Relaxed structures: HfZrO4

Films of HfZrO4 with (001) faces were cut to different thicknesses. Each has the bulk's composition, and bare surfaces. Indices refer to the conventional cell of the ordered crystal (P21/c). On the tetragonal axes of the simpler crystal in which Zr and Hf aren't told apart, (001) is of the type {101}. The in-plane lattice was held at the bulk's, and all atoms relaxed.

The (001) surface of HfZrO4 (P21/c), 5.3 Å film, relaxed in LDA (VASP):
12
Lattice="5.7681 0 0 0 4.7995 0 0 0 17.319" pbc="T T F"
O 3.868 0.965 6.589
O 1.01 1.419 6.563
Zr 5.191 2.146 7.409
Hf 2.287 0.232 7.452
O 0.518 3.902 8.033
O 3.381 3.336 8.051
O 2.137 0.936 9.268
O 5 1.502 9.286
Hf 3.231 2.632 9.867
Zr 0.327 4.546 9.91
O 1.65 3.364 10.73
O 4.508 3.819 10.756

The (001) surface of HfZrO4 (P21/c), 8.0 Å film, relaxed in LDA (VASP):
18
Lattice="5.7681 0 0 0 4.7995 0 0 0 19.9833" pbc="T T F"
O 3.845 0.966 6.607
O 0.974 1.398 6.603
Hf 2.271 0.136 7.419
Zr 5.156 2.237 7.372
O 3.368 3.304 8.134
O 0.514 3.91 8.109
O 2.147 0.904 9.222
O 5.01 1.514 9.236
Zr 0.427 0 9.992
Hf 3.311 2.4 9.992
O 1.612 3.286 10.748
O 4.474 3.896 10.761
O 3.253 1.496 11.85
O 0.34 0.89 11.874
Zr 1.466 2.563 12.612
Hf 4.35 4.663 12.565
O 5.647 3.402 13.38
O 2.777 3.834 13.376

The (001) surface of HfZrO4 (P21/c), 10.7 Å film, relaxed in LDA (VASP):
24
Lattice="5.7681 0 0 0 4.7995 0 0 0 22.6476" pbc="T T F"
O 3.839 0.986 6.592
O 0.973 1.392 6.582
Hf 2.273 0.183 7.438
Zr 5.163 2.202 7.383
O 3.396 3.341 8.118
O 0.538 3.892 8.085
O 2.104 0.938 9.239
O 4.979 1.495 9.247
Hf 3.283 2.496 9.959
Zr 0.375 4.685 9.965
O 1.617 3.297 10.813
O 4.473 3.892 10.841
O 0.34 0.897 11.835
O 3.252 1.492 11.806
Hf 4.443 0.096 12.689
Zr 1.582 2.285 12.683
O 5.621 3.338 13.408
O 2.746 3.895 13.4
O 4.329 0.941 14.53
O 1.419 1.492 14.563
Hf 5.452 2.583 15.21
Zr 2.563 4.602 15.264
O 3.887 3.386 16.056
O 0.984 3.792 16.066
